Relaxed structures: BaTiO3

The amount of Ga in BaTiO3 was varied, by putting it in place of one Ti atom in cells of 30 and 20 atoms. In each cell the atoms and the lattice relaxed.

BaTiO3 (Amm2), relaxed in PBE (Quantum ESPRESSO):
{"group": "Amm2", "cell": {"a": 3.977, "b": 5.796, "c": 5.848}, "sites": [["Ba", "2a", 0, 0, 0.9921], ["O", "2a", 0, 0, 0.5158], ["O", "4e", 0.5, 0.2411, 0.2686], ["Ti", "2b", 0.5, 0, 0.475]]}

Ga substituting for Ti in BaTiO3 (Amm2), 16.7% Ga, relaxed in PBE (Quantum ESPRESSO):
30
Lattice="-3.9711 -0.2373 -5.854 -3.9711 0.2373 5.854 0 8.8991 3.281" pbc="T T T"
Ba -3.974 -0.164 -5.8
Ti -5.957 0.014 -2.803
Ga -1.986 0.064 -2.758
Ba -3.975 2.849 -2.778
O -3.978 5.677 -2.776
O -5.957 1.28 -1.516
O -1.986 1.416 -1.389
Ba -3.968 0.073 0.054
O -3.991 2.9 0.058
Ti -1.986 2.984 0.143
Ti -5.957 3.054 0.242
Ba -3.943 5.915 0.259
O -3.986 8.753 0.317
O -1.986 4.286 1.434
O -5.957 1.526 1.479
O -1.986 1.477 1.494
O -5.957 4.36 1.493
O -5.957 7.32 1.674
O -1.986 7.33 1.718
Ba -3.967 3.087 3.076
O -3.964 5.914 3.078
Ti -5.957 6.069 3.23
Ti -1.986 6.105 3.251
O -5.957 4.533 4.475
O -1.986 4.525 4.493
O -5.957 7.336 4.486
O -1.986 7.359 4.539
O -3.951 3.138 5.912
Ba -3.999 6.152 6.113
O -3.956 8.99 6.171

Ga substituting for Ti in BaTiO3 (Amm2), 25% Ga, relaxed in PBE (Quantum ESPRESSO):
{"group": "Fmm2", "cell": {"a": 8.035, "b": 11.486, "c": 11.5}, "sites": [["Ba", "8b", 0.25, 0.25, 0.4994], ["Ba", "8d", 0.2497, 0, 0.7503], ["Ga", "4a", 0, 0, 0.0013], ["O", "8b", 0.25, 0.25, 0.2535], ["O", "8c", 0, 0.1218, 0.3814], ["O", "8c", 0, 0.1278, 0.6312], ["O", "8c", 0, 0.1281, 0.1322], ["O", "8c", 0, 0.1283, 0.8758], ["O", "8d", 0.2455, 0, 0.5047], ["Ti", "4a", 0, 0, 0.491], ["Ti", "8c", 0, 0.2449, 0.7455]]}
